Relaxed structures: Ca3Au4Zn2In2

One point defect at a time was put into Ca3Au4Zn2In2: Au-on-In antisite; In-on-Au antisite (3-fold site); Au interstitial. The perfect cell has 33 atoms. Its lattice was held, and the atoms relaxed.

Ca3Au4Zn2In2 (P-3m1), relaxed in PBEsol:
{"group": "P-3m1", "cell": {"a": 4.586, "c": 13.451}, "sites": [["Au", "2d", "1/3", "2/3", 0.1302], ["Au", "2d", "1/3", "2/3", 0.6365], ["Ca", "1a", 0, 0, 0], ["Ca", "2c", 0, 0, 0.2663], ["In", "2d", "1/3", "2/3", 0.4291], ["Zn", "2d", "1/3", "2/3", 0.852]]}

A neutral Au-on-In antisite in Ca3Au4Zn2In2 (P-3m1), 33-atom cell, relaxed in PBEsol:
{"group": "P31m", "cell": {"a": 7.943, "c": 13.451}, "sites": [["Au", "1a", 0, 0, 0.1298], ["Au", "1a", 0, 0, 0.4238], ["Au", "1a", 0, 0, 0.6374], ["Au", "2b", "1/3", "2/3", 0.1312], ["Au", "2b", "1/3", "2/3", 0.6342], ["Au", "3c", 0, 0.6602, 0.3616], ["Au", "3c", 0, 0.6667, 0.8711], ["Ca", "3c", 0, 0.324, 0.2698], ["Ca", "3c", 0, 0.3321, 0.0012], ["Ca", "3c", 0, 0.3365, 0.734], ["In", "2b", "1/3", "2/3", 0.4275], ["In", "3c", 0, 0.6741, 0.5676], ["Zn", "1a", 0, 0, 0.8508], ["Zn", "2b", "1/3", "2/3", 0.8546], ["Zn", "3c", 0, 0.6641, 0.1492]]}

A neutral In-on-Au antisite (3-fold site) in Ca3Au4Zn2In2 (P-3m1), 33-atom cell, relaxed in PBEsol:
{"group": "P31m", "cell": {"a": 7.943, "c": 13.451}, "sites": [["Au", "1a", 0, 0, 0.6225], ["Au", "2b", "1/3", "2/3", 0.1356], ["Au", "2b", "1/3", "2/3", 0.6397], ["Au", "3c", 0, 0.6661, 0.3628], ["Au", "3c", 0, 0.6694, 0.8691], ["Ca", "3c", 0, 0.3183, 0.7342], ["Ca", "3c", 0, 0.3375, 0.2667], ["Ca", "3c", 0, 0.3595, 0.9995], ["In", "1a", 0, 0, 0.1164], ["In", "1a", 0, 0, 0.4197], ["In", "2b", "1/3", "2/3", 0.4308], ["In", "3c", 0, 0.6619, 0.5694], ["Zn", "1a", 0, 0, 0.8855], ["Zn", "2b", "1/3", "2/3", 0.8441], ["Zn", "3c", 0, 0.6643, 0.1502]]}

A neutral In-on-Au antisite (3-fold site) in Ca3Au4Zn2In2 (P-3m1), 33-atom cell, relaxed in r2SCAN:
{"group": "P31m", "cell": {"a": 7.963, "c": 13.788}, "sites": [["Au", "1a", 0, 0, 0.3853], ["Au", "2b", "1/3", "2/3", 0.3596], ["Au", "2b", "1/3", "2/3", 0.8646], ["Au", "3c", 0, 0.3301, 0.1309], ["Au", "3c", 0, 0.3351, 0.6352], ["Ca", "3c", 0, 0.6378, 0.0003], ["Ca", "3c", 0, 0.6628, 0.733], ["Ca", "3c", 0, 0.6882, 0.2666], ["In", "1a", 0, 0, 0.5828], ["In", "1a", 0, 0, 0.886], ["In", "2b", "1/3", "2/3", 0.5663], ["In", "3c", 0, 0.3401, 0.4322], ["Zn", "1a", 0, 0, 0.1056], ["Zn", "2b", "1/3", "2/3", 0.16], ["Zn", "3c", 0, 0.335, 0.8482]]}

A neutral Au interstitial in Ca3Au4Zn2In2 (P-3m1), 33-atom cell, relaxed in PBEsol:
{"group": "P-31m", "cell": {"a": 7.943, "c": 13.451}, "sites": [["Au", "1b", 0, 0, 0.5], ["Au", "6k", 0, 0.3282, 0.3621], ["Au", "6k", 0, 0.3334, 0.8715], ["Ca", "1a", 0, 0, 0], ["Ca", "2c", "1/3", "2/3", 0], ["Ca", "2e", 0, 0, 0.261], ["Ca", "4h", "1/3", "2/3", 0.2635], ["In", "6k", 0, 0.3423, 0.5748], ["Zn", "6k", 0, 0.3331, 0.1458]]}

A neutral Au interstitial in Ca3Au4Zn2In2 (P-3m1), 33-atom cell, relaxed in r2SCAN:
{"group": "P-31m", "cell": {"a": 7.963, "c": 13.788}, "sites": [["Au", "1b", 0, 0, 0.5], ["Au", "6k", 0, 0.3291, 0.3634], ["Au", "6k", 0, 0.3334, 0.8714], ["Ca", "1a", 0, 0, 0], ["Ca", "2c", "1/3", "2/3", 0], ["Ca", "2e", 0, 0, 0.2623], ["Ca", "4h", "1/3", "2/3", 0.264], ["In", "6k", 0, 0.342, 0.5729], ["Zn", "6k", 0, 0.3329, 0.1468]]}
